Crystal record: HfTi5C2 (Pm)

HfTi5C2 was built from Nb3C (Pmmn) by replacing 83.3% of the Nb by Ti in an ordered pattern, then replacing Nb by Hf.

PBEsol: plane-wave DFT (GPAW), gave the structure
PET-OMat-S: machine-learned potential, relaxed for itself

Computing times, on virtual CPUs of a shared Intel Xeon server
Method | k-points | One run
PBEsol (GPAW) | 9×5×13 | 3.7 min on 8 CPUs
r2SCAN (VASP) | 9×5×13 | not given
PET-OMat-S | n/a | under 1 s on 1 CPU
One run is the wall time to compute the 8-atom cell from scratch, at fixed geometry with those k-points, plus any analysis of its bands, orbitals and charges, which differs between methods.

The relaxed crystal lies within 0.1 Å of the higher symmetry Pmm2. In a test of crystals so near a higher symmetry, about one in twenty had stopped over 1 meV per atom short of its minimum. The formation energy's elemental references include diamond-cubic C. The density of states is a broadened average over interpolated bands, and can be 20% or more from the value at the Fermi level itself.

data_HfTi5C2
_symmetry_space_group_name_H-M 'Pm'
_symmetry_Int_Tables_number 6
_cell_length_a 3.105
_cell_length_b 4.156
_cell_length_c 9.2
_cell_angle_alpha 90
_cell_angle_beta 90.45
_cell_angle_gamma 90
loop_
_atom_site_label
_atom_site_fract_x
_atom_site_fract_y
_atom_site_fract_z
C1 0.2464 0 0.4957
C2 0.7538 0.5 0.011
Ti1 0.7551 0 0.0085
Ti2 0.245 0.5 0.4942
Ti3 0.7432 0 0.3426
Ti4 0.2568 0.5 0.162
Ti5 0.7493 0 0.6485
Hf1 0.2503 0.5 0.8376

Method | Formation energy (eV/atom) | Volume per atom (Å³) | Bulk modulus (GPa) | Density of states at E_F (states/eV per atom)
PBEsol | −0.450 | 14.84 | n/a | 0.90
PET-OMat-S | −0.451 | 15.20 | 129 | n/a

It has no band gap in PBEsol, and the states at the Fermi level are mainly Ti d.

At 0 K, PET-OMat-S finds no imaginary vibration in a supercell of 64 atoms.